Relaxed structures: GaInAsSb

In GaInAsSb, every Sb atom was replaced by N or Bi. Each began in the structure of GaInAsSb, and the atoms and the lattice relaxed within its symmetry.

GaInAsN (P3m1), unstable to distortion according to a learned potential, relaxed in r2SCAN (our DFT code):
{"group": "P3m1", "cell": {"a": 3.734, "c": 18.924}, "sites": [["As", "1a", 0, 0, 0.7301], ["As", "1b", "1/3", "2/3", 0.9082], ["As", "1c", "2/3", "1/3", 0.5253], ["Ga", "1a", 0, 0, 0.8589], ["Ga", "1b", "1/3", "2/3", 0.0388], ["Ga", "1c", "2/3", "1/3", 0.1663], ["In", "1a", 0, 0, 0.3071], ["In", "1b", "1/3", "2/3", 0.4547], ["In", "1c", "2/3", "1/3", 0.6611], ["N", "1a", 0, 0, 0.193], ["N", "1b", "1/3", "2/3", 0.3424], ["N", "1c", "2/3", "1/3", 0.0641]]}

GaInAsN (P3m1), unstable to distortion according to a learned potential, relaxed in PBEsol (our DFT code):
{"group": "P3m1", "cell": {"a": 3.713, "c": 18.955}, "sites": [["As", "1a", 0, 0, 0.7304], ["As", "1b", "1/3", "2/3", 0.9091], ["As", "1c", "2/3", "1/3", 0.5252], ["Ga", "1a", 0, 0, 0.8588], ["Ga", "1b", "1/3", "2/3", 0.0397], ["Ga", "1c", "2/3", "1/3", 0.1667], ["In", "1a", 0, 0, 0.3067], ["In", "1b", "1/3", "2/3", 0.4537], ["In", "1c", "2/3", "1/3", 0.6604], ["N", "1a", 0, 0, 0.193], ["N", "1b", "1/3", "2/3", 0.3421], ["N", "1c", "2/3", "1/3", 0.0641]]}

GaInAsN (P3m1), unstable to distortion according to a learned potential, relaxed in r2SCANh (our DFT code):
{"group": "P3m1", "cell": {"a": 3.727, "c": 18.843}, "sites": [["As", "1a", 0, 0, 0.7296], ["As", "1b", "1/3", "2/3", 0.9079], ["As", "1c", "2/3", "1/3", 0.5253], ["Ga", "1a", 0, 0, 0.8584], ["Ga", "1b", "1/3", "2/3", 0.0384], ["Ga", "1c", "2/3", "1/3", 0.1663], ["In", "1a", 0, 0, 0.3076], ["In", "1b", "1/3", "2/3", 0.4554], ["In", "1c", "2/3", "1/3", 0.6609], ["N", "1a", 0, 0, 0.1935], ["N", "1b", "1/3", "2/3", 0.3427], ["N", "1c", "2/3", "1/3", 0.0641]]}

GaInAsN (P3m1), unstable to distortion according to a learned potential, relaxed in LDA (CP2K):
{"group": "P3m1", "cell": {"a": 3.692, "c": 18.847}, "sites": [["As", "1a", 0, 0, 0.7304], ["As", "1b", "1/3", "2/3", 0.9089], ["As", "1c", "2/3", "1/3", 0.5253], ["Ga", "1a", 0, 0, 0.8589], ["Ga", "1b", "1/3", "2/3", 0.0395], ["Ga", "1c", "2/3", "1/3", 0.1667], ["In", "1a", 0, 0, 0.3067], ["In", "1b", "1/3", "2/3", 0.4541], ["In", "1c", "2/3", "1/3", 0.6607], ["N", "1a", 0, 0, 0.1928], ["N", "1b", "1/3", "2/3", 0.3421], ["N", "1c", "2/3", "1/3", 0.0639]]}

GaInAsBi (P3m1), relaxed in r2SCAN (our DFT code):
{"group": "P3m1", "cell": {"a": 4.396, "c": 21.667}, "sites": [["As", "1a", 0, 0, 0.7209], ["As", "1b", "1/3", "2/3", 0.8664], ["As", "1c", "2/3", "1/3", 0.5596], ["Bi", "1a", 0, 0, 0.1952], ["Bi", "1b", "1/3", "2/3", 0.3862], ["Bi", "1c", "2/3", "1/3", 0.0245], ["Ga", "1a", 0, 0, 0.8347], ["Ga", "1b", "1/3", "2/3", 0.98], ["Ga", "1c", "2/3", "1/3", 0.1505], ["In", "1a", 0, 0, 0.3289], ["In", "1b", "1/3", "2/3", 0.5208], ["In", "1c", "2/3", "1/3", 0.6823]]}

GaInAsBi (P3m1), relaxed in PBEsol (our DFT code):
{"group": "P3m1", "cell": {"a": 4.376, "c": 21.626}, "sites": [["As", "1a", 0, 0, 0.7209], ["As", "1b", "1/3", "2/3", 0.866], ["As", "1c", "2/3", "1/3", 0.5597], ["Bi", "1a", 0, 0, 0.1953], ["Bi", "1b", "1/3", "2/3", 0.3869], ["Bi", "1c", "2/3", "1/3", 0.0244], ["Ga", "1a", 0, 0, 0.8348], ["Ga", "1b", "1/3", "2/3", 0.9795], ["Ga", "1c", "2/3", "1/3", 0.1502], ["In", "1a", 0, 0, 0.3284], ["In", "1b", "1/3", "2/3", 0.5215], ["In", "1c", "2/3", "1/3", 0.6823]]}

GaInAsBi (P3m1), relaxed in LDA (CP2K):
{"group": "P3m1", "cell": {"a": 4.338, "c": 21.388}, "sites": [["As", "1a", 0, 0, 0.7209], ["As", "1b", "1/3", "2/3", 0.8668], ["As", "1c", "2/3", "1/3", 0.5589], ["Bi", "1a", 0, 0, 0.1953], ["Bi", "1b", "1/3", "2/3", 0.3857], ["Bi", "1c", "2/3", "1/3", 0.0251], ["Ga", "1a", 0, 0, 0.8353], ["Ga", "1b", "1/3", "2/3", 0.9809], ["Ga", "1c", "2/3", "1/3", 0.1509], ["In", "1a", 0, 0, 0.3285], ["In", "1b", "1/3", "2/3", 0.5201], ["In", "1c", "2/3", "1/3", 0.6819]]}

GaInAsBi (P3m1), held on the lattice of GaInAsSb, relaxed in r2SCAN (our DFT code):
{"group": "P3m1", "cell": {"a": 4.328, "c": 21.258}, "sites": [["As", "1a", 0, 0, 0.7209], ["As", "1b", "1/3", "2/3", 0.8659], ["As", "1c", "2/3", "1/3", 0.5595], ["Bi", "1a", 0, 0, 0.195], ["Bi", "1b", "1/3", "2/3", 0.3866], ["Bi", "1c", "2/3", "1/3", 0.0244], ["Ga", "1a", 0, 0, 0.8353], ["Ga", "1b", "1/3", "2/3", 0.98], ["Ga", "1c", "2/3", "1/3", 0.1505], ["In", "1a", 0, 0, 0.3286], ["In", "1b", "1/3", "2/3", 0.5209], ["In", "1c", "2/3", "1/3", 0.6825]]}

GaInAsBi (P3m1), held on the lattice of GaInAsSb, relaxed in PBEsol (our DFT code):
{"group": "P3m1", "cell": {"a": 4.312, "c": 21.177}, "sites": [["As", "1a", 0, 0, 0.7208], ["As", "1b", "1/3", "2/3", 0.8653], ["As", "1c", "2/3", "1/3", 0.5595], ["Bi", "1a", 0, 0, 0.195], ["Bi", "1b", "1/3", "2/3", 0.3872], ["Bi", "1c", "2/3", "1/3", 0.0242], ["Ga", "1a", 0, 0, 0.8355], ["Ga", "1b", "1/3", "2/3", 0.9796], ["Ga", "1c", "2/3", "1/3", 0.1502], ["In", "1a", 0, 0, 0.3283], ["In", "1b", "1/3", "2/3", 0.5217], ["In", "1c", "2/3", "1/3", 0.6827]]}

GaInAsBi (P3m1), held on the lattice of GaInAsSb, relaxed in LDA (CP2K):
{"group": "P3m1", "cell": {"a": 4.28, "c": 21.011}, "sites": [["As", "1a", 0, 0, 0.7209], ["As", "1b", "1/3", "2/3", 0.8661], ["As", "1c", "2/3", "1/3", 0.5588], ["Bi", "1a", 0, 0, 0.1951], ["Bi", "1b", "1/3", "2/3", 0.386], ["Bi", "1c", "2/3", "1/3", 0.0249], ["Ga", "1a", 0, 0, 0.8358], ["Ga", "1b", "1/3", "2/3", 0.9808], ["Ga", "1c", "2/3", "1/3", 0.1508], ["In", "1a", 0, 0, 0.3283], ["In", "1b", "1/3", "2/3", 0.5203], ["In", "1c", "2/3", "1/3", 0.6822]]}
